Relaxed structures: AcAuAsH

In AcAuAsH, one Au atom in 8 was replaced by Mg, Ni or Pb. All runs used one cell of 32 atoms, in which the atoms and the lattice relaxed.

AcAuAsH (P3m1), relaxed in r2SCAN:
{"group": "P3m1", "cell": {"a": 4.46, "c": 4.679}, "sites": [["Ac", "1b", "1/3", "2/3", 0.9984], ["As", "1a", 0, 0, 0.5794], ["Au", "1c", "2/3", "1/3", 0.4556], ["H", "1c", "2/3", "1/3", 0.0669]]}

AcAuAsH (P3m1), relaxed in PBEsol:
{"group": "P3m1", "cell": {"a": 4.423, "c": 4.554}, "sites": [["Ac", "1a", 0, 0, 0.9947], ["As", "1c", "2/3", "1/3", 0.4273], ["Au", "1b", "1/3", "2/3", 0.5367], ["H", "1b", "1/3", "2/3", 0.941]]}

AcAuAsH (P3m1), relaxed in r2SCAN+rVV10:
{"group": "P3m1", "cell": {"a": 4.443, "c": 4.638}, "sites": [["Ac", "1a", 0, 0, 0.9991], ["As", "1c", "2/3", "1/3", 0.4226], ["Au", "1b", "1/3", "2/3", 0.5419], ["H", "1b", "1/3", "2/3", 0.9362]]}

Mg substituting for Au in AcAuAsH (P3m1), 1 in 8, relaxed in r2SCAN:
{"group": "P3m1", "cell": {"a": 8.968, "c": 9.2}, "sites": [["Ac", "1b", "1/3", "2/3", 0.0024], ["Ac", "1b", "1/3", "2/3", 0.5001], ["Ac", "3d", 0.3331, 0.1666, 0.005], ["Ac", "3d", 0.3344, 0.1672, 0.5102], ["As", "1c", "2/3", "1/3", 0.2873], ["As", "1c", "2/3", "1/3", 0.7853], ["As", "3d", 0.1656, 0.3313, 0.7711], ["As", "3d", 0.166, 0.3321, 0.2711], ["Au", "1a", 0, 0, 0.7557], ["Au", "3d", 0.5006, 0.0012, 0.7381], ["Au", "3d", 0.5024, 0.0047, 0.2365], ["H", "1a", 0, 0, 0.0485], ["H", "1a", 0, 0, 0.4784], ["H", "3d", 0.0023, 0.5011, 0.5306], ["H", "3d", 0.0028, 0.5014, 0.032], ["Mg", "1a", 0, 0, 0.2599]]}

Mg substituting for Au in AcAuAsH (P3m1), 1 in 8, relaxed in PBEsol:
{"group": "P3m1", "cell": {"a": 8.908, "c": 8.933}, "sites": [["Ac", "1b", "1/3", "2/3", 0.0047], ["Ac", "1b", "1/3", "2/3", 0.5032], ["Ac", "3d", 0.3326, 0.1663, 0.0068], ["Ac", "3d", 0.3347, 0.1674, 0.511], ["As", "1c", "2/3", "1/3", 0.2818], ["As", "1c", "2/3", "1/3", 0.7812], ["As", "3d", 0.1658, 0.3316, 0.7698], ["As", "3d", 0.1663, 0.3326, 0.2695], ["Au", "1a", 0, 0, 0.754], ["Au", "3d", 0.5003, 0.0007, 0.7424], ["Au", "3d", 0.5014, 0.0027, 0.2416], ["H", "1a", 0, 0, 0.0415], ["H", "1a", 0, 0, 0.4853], ["H", "3d", 0.0023, 0.5011, 0.5266], ["H", "3d", 0.0026, 0.5013, 0.0289], ["Mg", "1a", 0, 0, 0.2601]]}

Mg substituting for Au in AcAuAsH (P3m1), 1 in 8, relaxed in r2SCAN+rVV10:
{"group": "P3m1", "cell": {"a": 8.938, "c": 9.114}, "sites": [["Ac", "1b", "1/3", "2/3", 0.0033], ["Ac", "1b", "1/3", "2/3", 0.5015], ["Ac", "3d", 0.3336, 0.1668, 0.0059], ["Ac", "3d", 0.3349, 0.1675, 0.5107], ["As", "1c", "2/3", "1/3", 0.2839], ["As", "1c", "2/3", "1/3", 0.7827], ["As", "3d", 0.1656, 0.3312, 0.7701], ["As", "3d", 0.1659, 0.3317, 0.2701], ["Au", "1a", 0, 0, 0.7555], ["Au", "3d", 0.5004, 0.0008, 0.7404], ["Au", "3d", 0.5018, 0.0036, 0.2392], ["H", "1a", 0, 0, 0.0468], ["H", "1a", 0, 0, 0.4793], ["H", "3d", 0.0024, 0.5012, 0.5289], ["H", "3d", 0.0028, 0.5014, 0.0308], ["Mg", "1a", 0, 0, 0.2598]]}

Ni substituting for Au in AcAuAsH (P3m1), 1 in 8, relaxed in r2SCAN:
{"group": "P3m1", "cell": {"a": 8.903, "c": 9.142}, "sites": [["Ac", "1b", "1/3", "2/3", 0.0013], ["Ac", "1b", "1/3", "2/3", 0.4964], ["Ac", "3d", 0.3276, 0.1638, 0.5035], ["Ac", "3d", 0.3292, 0.1646, 0.0125], ["As", "1c", "2/3", "1/3", 0.2927], ["As", "1c", "2/3", "1/3", 0.8], ["As", "3d", 0.1597, 0.3194, 0.2712], ["As", "3d", 0.1661, 0.3322, 0.7745], ["Au", "1a", 0, 0, 0.7571], ["Au", "3d", 0.0021, 0.5011, 0.2377], ["Au", "3d", 0.5031, 0.0063, 0.7308], ["H", "1a", 0, 0, 0.0832], ["H", "1a", 0, 0, 0.4378], ["H", "3d", 0.0002, 0.5001, 0.5284], ["H", "3d", 0.0003, 0.5001, 0.032], ["Ni", "1a", 0, 0, 0.2606]]}

Ni substituting for Au in AcAuAsH (P3m1), 1 in 8, relaxed in PBEsol:
{"group": "P3m1", "cell": {"a": 8.829, "c": 8.888}, "sites": [["Ac", "1b", "1/3", "2/3", 0.0036], ["Ac", "1b", "1/3", "2/3", 0.4983], ["Ac", "3d", 0.328, 0.164, 0.5059], ["Ac", "3d", 0.33, 0.165, 0.0141], ["As", "1c", "2/3", "1/3", 0.2863], ["As", "1c", "2/3", "1/3", 0.7917], ["As", "3d", 0.1586, 0.3172, 0.2679], ["As", "3d", 0.1659, 0.3317, 0.7705], ["Au", "1a", 0, 0, 0.7604], ["Au", "3d", 0.0044, 0.5022, 0.244], ["Au", "3d", 0.5013, 0.0027, 0.7378], ["H", "1a", 0, 0, 0.0773], ["H", "1a", 0, 0, 0.4452], ["H", "3d", 0.5005, 0.001, 0.0285], ["H", "3d", 0.5006, 0.0012, 0.5235], ["Ni", "1a", 0, 0, 0.2613]]}

Ni substituting for Au in AcAuAsH (P3m1), 1 in 8, relaxed in r2SCAN+rVV10:
{"group": "P3m1", "cell": {"a": 8.869, "c": 9.066}, "sites": [["Ac", "1b", "1/3", "2/3", 0.0023], ["Ac", "1b", "1/3", "2/3", 0.4974], ["Ac", "3d", 0.3277, 0.1639, 0.5043], ["Ac", "3d", 0.3294, 0.1647, 0.0128], ["As", "1c", "2/3", "1/3", 0.2911], ["As", "1c", "2/3", "1/3", 0.7982], ["As", "3d", 0.1595, 0.319, 0.2701], ["As", "3d", 0.1661, 0.3322, 0.7733], ["Au", "1a", 0, 0, 0.7575], ["Au", "3d", 0.0027, 0.5013, 0.2397], ["Au", "3d", 0.5027, 0.0055, 0.7328], ["H", "1a", 0, 0, 0.0814], ["H", "1a", 0, 0, 0.4399], ["H", "3d", 0, 0.5, 0.0309], ["H", "3d", 0.5001, 0.0001, 0.527], ["Ni", "1a", 0, 0, 0.2605]]}

Pb substituting for Au in AcAuAsH (P3m1), 1 in 8, relaxed in r2SCAN:
{"group": "P3m1", "cell": {"a": 9.016, "c": 9.401}, "sites": [["Ac", "1b", "1/3", "2/3", 0.0127], ["Ac", "1b", "1/3", "2/3", 0.5187], ["Ac", "3d", 0.3281, 0.1641, 0.9917], ["Ac", "3d", 0.3346, 0.1673, 0.506], ["As", "1c", "2/3", "1/3", 0.3057], ["As", "1c", "2/3", "1/3", 0.7962], ["As", "3d", 0.1709, 0.3418, 0.7806], ["As", "3d", 0.1804, 0.3609, 0.2921], ["Au", "1a", 0, 0, 0.7395], ["Au", "3d", 0.5044, 0.0087, 0.734], ["Au", "3d", 0.5102, 0.0204, 0.2225], ["H", "1a", 0, 0, 0.5427], ["H", "1a", 0, 0, 0.9548], ["H", "3d", 0.0018, 0.5009, 0.0328], ["H", "3d", 0.5023, 0.0047, 0.5364], ["Pb", "1a", 0, 0, 0.2426]]}

Pb substituting for Au in AcAuAsH (P3m1), 1 in 8, relaxed in PBEsol:
{"group": "P3m1", "cell": {"a": 8.953, "c": 9.122}, "sites": [["Ac", "1b", "1/3", "2/3", 0.0098], ["Ac", "1b", "1/3", "2/3", 0.5181], ["Ac", "3d", 0.3309, 0.1655, 0.9964], ["Ac", "3d", 0.3341, 0.1671, 0.5078], ["As", "1c", "2/3", "1/3", 0.3027], ["As", "1c", "2/3", "1/3", 0.7955], ["As", "3d", 0.1704, 0.3409, 0.7789], ["As", "3d", 0.1796, 0.3591, 0.289], ["Au", "1a", 0, 0, 0.745], ["Au", "3d", 0.5037, 0.0074, 0.7358], ["Au", "3d", 0.5078, 0.0156, 0.2279], ["H", "1a", 0, 0, 0.5429], ["H", "1a", 0, 0, 0.9537], ["H", "3d", 0.0005, 0.5003, 0.0292], ["H", "3d", 0.502, 0.004, 0.5323], ["Pb", "1a", 0, 0, 0.2413]]}

Pb substituting for Au in AcAuAsH (P3m1), 1 in 8, relaxed in r2SCAN+rVV10:
{"group": "P3m1", "cell": {"a": 8.983, "c": 9.307}, "sites": [["Ac", "1b", "1/3", "2/3", 0.0116], ["Ac", "1b", "1/3", "2/3", 0.5183], ["Ac", "3d", 0.3288, 0.1644, 0.994], ["Ac", "3d", 0.3344, 0.1672, 0.507], ["As", "1c", "2/3", "1/3", 0.3048], ["As", "1c", "2/3", "1/3", 0.7961], ["As", "3d", 0.1707, 0.3413, 0.7795], ["As", "3d", 0.1803, 0.3606, 0.2904], ["Au", "1a", 0, 0, 0.7415], ["Au", "3d", 0.5042, 0.0083, 0.7352], ["Au", "3d", 0.5097, 0.0194, 0.2241], ["H", "1a", 0, 0, 0.5418], ["H", "1a", 0, 0, 0.9554], ["H", "3d", 0.0018, 0.5009, 0.0313], ["H", "3d", 0.5022, 0.0043, 0.5348], ["Pb", "1a", 0, 0, 0.243]]}
